Relaxed structures: Hf2Zr2CN3

In Hf2Zr2CN3, every Zr atom was replaced by Ti, Nb or Ta. Each began in the structure of Hf2Zr2CN3, and the atoms and the lattice relaxed within its symmetry.

Hf2Zr2CN3 (Cmmm), relaxed in r2SCAN (our DFT code):
{"group": "Cmmm", "cell": {"a": 6.494, "b": 9.177, "c": 3.239}, "sites": [["C", "2d", 0, 0, 0.5], ["Hf", "4g", 0.246, 0, 0], ["N", "2c", 0, 0.5, 0.5], ["N", "4e", 0.25, 0.25, 0], ["Zr", "4j", 0, 0.2477, 0.5]]}

Hf2Zr2CN3 (Cmmm), relaxed in PBEsol (our DFT code):
{"group": "Cmmm", "cell": {"a": 6.448, "b": 9.114, "c": 3.219}, "sites": [["C", "2d", 0, 0, 0.5], ["Hf", "4g", 0.2471, 0, 0], ["N", "2c", 0, 0.5, 0.5], ["N", "4e", 0.25, 0.25, 0], ["Zr", "4j", 0, 0.2485, 0.5]]}

Hf2Zr2CN3 (Cmmm), relaxed in GAM (VASP):
{"group": "Cmmm", "cell": {"a": 6.514, "b": 9.198, "c": 3.247}, "sites": [["C", "2d", 0, 0, 0.5], ["Hf", "4g", 0.244, 0, 0], ["N", "2c", 0, 0.5, 0.5], ["N", "4e", 0.25, 0.25, 0], ["Zr", "4j", 0, 0.2466, 0.5]]}

Hf2Zr2CN3 (Cmmm), relaxed in r2SCAN+SOC (our DFT code):
{"group": "Cmmm", "cell": {"a": 6.491, "b": 9.176, "c": 3.238}, "sites": [["C", "2d", 0, 0, 0.5], ["Hf", "4g", 0.246, 0, 0], ["N", "2c", 0, 0.5, 0.5], ["N", "4e", 0.25, 0.25, 0], ["Zr", "4j", 0, 0.2478, 0.5]]}

Hf2Ti2CN3 (Cmmm), relaxed in PBEsol (our DFT code):
{"group": "Cmmm", "cell": {"a": 6.25, "b": 8.762, "c": 3.121}, "sites": [["C", "2d", 0, 0, 0.5], ["Hf", "4g", 0.2491, 0.5, 0], ["N", "2c", 0, 0.5, 0.5], ["N", "4e", 0.25, 0.25, 0], ["Ti", "4j", 0, 0.2436, 0.5]]}

Hf2Ti2CN3 (Cmmm), relaxed in GAM (VASP):
{"group": "Cmmm", "cell": {"a": 6.314, "b": 8.85, "c": 3.145}, "sites": [["C", "2d", 0, 0, 0.5], ["Hf", "4g", 0.2496, 0, 0], ["N", "2c", 0, 0.5, 0.5], ["N", "4e", 0.25, 0.25, 0], ["Ti", "4j", 0, 0.2401, 0.5]]}

Hf2Ti2CN3 (Cmmm), relaxed in r2SCAN+SOC (our DFT code):
{"group": "Cmmm", "cell": {"a": 6.29, "b": 8.812, "c": 3.139}, "sites": [["C", "2d", 0, 0, 0.5], ["Hf", "4g", 0.2495, 0.5, 0], ["N", "2c", 0, 0.5, 0.5], ["N", "4e", 0.25, 0.25, 0], ["Ti", "4j", 0, 0.2425, 0.5]]}

Hf2Nb2CN3 (Cmmm), relaxed in PBEsol (our DFT code):
{"group": "Cmmm", "cell": {"a": 6.319, "b": 8.932, "c": 3.165}, "sites": [["C", "2d", 0, 0, 0.5], ["Hf", "4g", 0.25, 0.5, 0], ["N", "2c", 0, 0.5, 0.5], ["N", "4e", 0.25, 0.25, 0], ["Nb", "4j", 0, 0.2382, 0.5]]}

Hf2Nb2CN3 (Cmmm), relaxed in GAM (VASP):
{"group": "Cmmm", "cell": {"a": 6.382, "b": 9.036, "c": 3.178}, "sites": [["C", "2d", 0, 0, 0.5], ["Hf", "4g", 0.248, 0, 0], ["N", "2c", 0, 0.5, 0.5], ["N", "4e", 0.25, 0.25, 0], ["Nb", "4j", 0, 0.2323, 0.5]]}

Hf2Nb2CN3 (Cmmm), relaxed in r2SCAN+SOC (our DFT code):
{"group": "Cmmm", "cell": {"a": 6.366, "b": 9.008, "c": 3.181}, "sites": [["C", "2d", 0, 0, 0.5], ["Hf", "4g", 0.2494, 0, 0], ["N", "2c", 0, 0.5, 0.5], ["N", "4e", 0.25, 0.25, 0], ["Nb", "4j", 0, 0.2345, 0.5]]}

Hf2Ta2CN3 (Cmmm), relaxed in PBEsol (our DFT code):
{"group": "Cmmm", "cell": {"a": 6.312, "b": 8.919, "c": 3.155}, "sites": [["C", "2d", 0, 0, 0.5], ["Hf", "4g", 0.2493, 0, 0], ["N", "2c", 0, 0.5, 0.5], ["N", "4e", 0.25, 0.25, 0], ["Ta", "4j", 0, 0.2393, 0.5]]}

Hf2Ta2CN3 (Cmmm), relaxed in GAM (VASP):
{"group": "Cmmm", "cell": {"a": 6.371, "b": 9.018, "c": 3.167}, "sites": [["C", "2d", 0, 0, 0.5], ["Hf", "4g", 0.2466, 0, 0], ["N", "2c", 0, 0.5, 0.5], ["N", "4e", 0.25, 0.25, 0], ["Ta", "4j", 0, 0.2328, 0.5]]}

Hf2Ta2CN3 (Cmmm), relaxed in r2SCAN+SOC (our DFT code):
{"group": "Cmmm", "cell": {"a": 6.35, "b": 8.99, "c": 3.169}, "sites": [["C", "2d", 0, 0, 0.5], ["Hf", "4g", 0.2482, 0, 0], ["N", "2c", 0, 0.5, 0.5], ["N", "4e", 0.25, 0.25, 0], ["Ta", "4j", 0, 0.2348, 0.5]]}

Hf2Ta2CN3 (Cmmm), held on the lattice of Hf2Zr2CN3, relaxed in r2SCAN (our DFT code):
{"group": "Cmmm", "cell": {"a": 6.495, "b": 9.176, "c": 3.239}, "sites": [["C", "2d", 0, 0, 0.5], ["Hf", "4g", 0.2479, 0, 0], ["N", "2c", 0, 0.5, 0.5], ["N", "4e", 0.25, 0.25, 0], ["Ta", "4j", 0, 0.2315, 0.5]]}

Hf2Ta2CN3 (Cmmm), held on the lattice of Hf2Zr2CN3, relaxed in PBEsol (our DFT code):
{"group": "Cmmm", "cell": {"a": 6.448, "b": 9.114, "c": 3.219}, "sites": [["C", "2d", 0, 0, 0.5], ["Hf", "4g", 0.2488, 0, 0], ["N", "2c", 0, 0.5, 0.5], ["N", "4e", 0.25, 0.25, 0], ["Ta", "4j", 0, 0.2355, 0.5]]}

Hf2Ta2CN3 (Cmmm), held on the lattice of Hf2Zr2CN3, relaxed in GAM (VASP):
{"group": "Cmmm", "cell": {"a": 6.514, "b": 9.198, "c": 3.247}, "sites": [["C", "2d", 0, 0, 0.5], ["Hf", "4g", 0.2461, 0, 0], ["N", "2c", 0, 0.5, 0.5], ["N", "4e", 0.25, 0.25, 0], ["Ta", "4j", 0, 0.2297, 0.5]]}

Hf2Ta2CN3 (Cmmm), held on the lattice of Hf2Zr2CN3, relaxed in r2SCAN+SOC (our DFT code):
{"group": "Cmmm", "cell": {"a": 6.491, "b": 9.176, "c": 3.238}, "sites": [["C", "2d", 0, 0, 0.5], ["Hf", "4g", 0.2478, 0, 0], ["N", "2c", 0, 0.5, 0.5], ["N", "4e", 0.25, 0.25, 0], ["Ta", "4j", 0, 0.2315, 0.5]]}
